Relaxed structures: LiAg3

One point defect at a time was put into strained LiAg3: Li vacancy; Li interstitial; Ag interstitial. The perfect cell has 24 atoms. Its lattice was held, and the atoms relaxed.

LiAg3 (P63/mmc), under +3% of biaxial strain in the (0001) plane, relaxed in PBEsol:
{"group": "P6_3/mmc", "cell": {"a": 5.802, "c": 4.539}, "sites": [["Ag", "6h", 0.1684, 0.3368, 0.25], ["Li", "2d", "1/3", "2/3", 0.75]]}

A neutral Li vacancy in LiAg3 (P63/mmc), under +3% of biaxial strain in the (0001) plane, 24-atom cell, relaxed in PBEsol:
{"group": "R32", "cell": {"a": 10.049, "c": 13.617}, "sites": [["Ag", "9d", 0, 0.8349, 0], ["Ag", "9e", 0, 0.4986, 0.5], ["Ag", "18f", 0, 0.8363, 0.3352], ["Ag", "18f", 0.0002, 0.4981, 0.8339], ["Li", "6c", 0, 0, 0.1672], ["Li", "9d", 0, 0.3318, 0]]}

A neutral Li interstitial in LiAg3 (P63/mmc), under +3% of biaxial strain in the (0001) plane, 24-atom cell, relaxed in PBEsol:
25
Lattice="2.9009 -5.0244 4.5391 2.9009 5.0244 4.5391 -5.8017 0 4.5391" pbc="T T T"
Li 1.922 1.764 3.115
Ag 1.463 -0.863 3.348
Ag -1.438 -0.791 3.417
Ag -0.374 1.743 3.499
Ag 1.539 0.805 5.546
Li -2.895 -1.702 5.647
Ag -4.434 0.735 5.565
Ag 1.409 -4.164 5.681
Ag 0 -1.67 5.674
Li 2.895 -1.702 5.7
Li 0 3.35 5.674
Ag 2.893 3.261 5.657
Ag -1.539 0.805 5.802
Ag 0.374 1.743 7.848
Ag -2.901 -3.299 7.943
Ag 1.438 -0.791 7.93
Li 3.019 1.688 7.936
Ag -1.402 4.195 7.866
Li -0.118 -3.336 7.951
Ag -1.463 -0.863 7.999
Ag 4.302 -0.83 8.02
Li -1.922 1.764 8.232
Ag 0.008 -1.763 10.229
Ag 1.492 0.86 10.205
Ag -1.368 0.735 10.322

A neutral Ag interstitial in LiAg3 (P63/mmc), under +3% of biaxial strain in the (0001) plane, 24-atom cell, relaxed in PBEsol:
25
Lattice="2.9009 -5.0244 4.5391 2.9009 5.0244 4.5391 -5.8017 0 4.5391" pbc="T T T"
Ag 0.047 1.828 3.426
Ag -1.512 -0.765 3.5
Ag 1.297 -0.753 3.669
Li -2.669 -2.239 5.444
Ag -1.352 1.063 5.627
Ag -4.506 1.366 5.56
Ag 1.45 -4.06 5.74
Li 2.797 -1.465 5.783
Ag 1.518 0.999 5.766
Li 0.093 3.439 5.767
Ag 2.992 3.469 5.833
Ag -0.101 -1.611 5.851
Li -3.168 -0.389 6.271
Ag -3.03 -3.156 7.874
Ag -0.008 1.624 7.925
Li 0.042 -3.257 8
Ag 1.506 -0.771 8.025
Ag 4.389 -0.736 8.049
Ag -2.885 1.753 7.984
Ag -1.477 -0.843 8.103
Li 2.863 1.765 8.059
Ag -1.383 4.283 8.152
Ag 0.101 -1.531 10.327
Ag 1.588 0.791 10.341
Ag -1.494 0.87 10.274
